Computed properties of IrNi4Si10 (Immm)

This crystal was derived from CoNi4Si10 (Immm; itself made from NiSi2 by substitution) by replacing Co by Ir.

The geometry is from PBE (420 eV cutoff) under symmetry constraints. Values from the machine-learned potential PET-OMat-S follow a separate relaxation.

Computing times, on virtual CPUs of a shared Intel Xeon (Granite Rapids) server
Method | k-points | One run
PBE | 8×8×8 | 2.2 min on 2 CPUs
PET-OMat-S | n/a | under 1 s on 1 CPU
One run is the wall time to compute the 15-atom cell from scratch, at fixed geometry with those k-points, plus any analysis of its bands, orbitals and charges, which differs between methods.

The density of states is a broadened average over interpolated bands, and can be 20% or more from the value at the Fermi level itself. The properties listed below are for a state with no moment on Ni.

Property | PBE | PET-OMat-S
Formation energy (eV/atom) | −0.400 | −0.392
Volume per atom (Å³) | 13.83 | 13.76
Bulk modulus (GPa) | n/a | 158
Density of states within 0.4 eV of E_F (states/eV per atom) | 0.23 | n/a

It has no band gap in PBE, and the states at the Fermi level are mainly Si p, Ni d and Si s. The tight-binding model GFN1-xTB has no result, as it relaxes the crystal to another structure.

At 0 K, PET-OMat-S finds no imaginary vibration in a supercell of 60 atoms.

The crystal is orthorhombic (Immm). Its primitive cell in extended XYZ format, in Å:
15
Lattice="-3.8992 0 0 0 5.4706 0 1.9496 -2.7353 -9.724" pbc="T T T"
Si 0 1.397 -2.03
Si 0 4.073 -2.03
Si -1.95 3.991 0
Si -1.95 1.48 0
Si -1.95 -1.338 -7.694
Si -1.95 1.338 -7.694
Si 0 1.403 -5.832
Si 0 -1.403 -5.832
Si -1.95 4.139 -3.891
Si -1.95 1.332 -3.891
Ir 0 0 0
Ni -1.95 2.735 -2.028
Ni 0 0 -7.696
Ni -1.95 2.735 -5.774
Ni 0 0 -3.95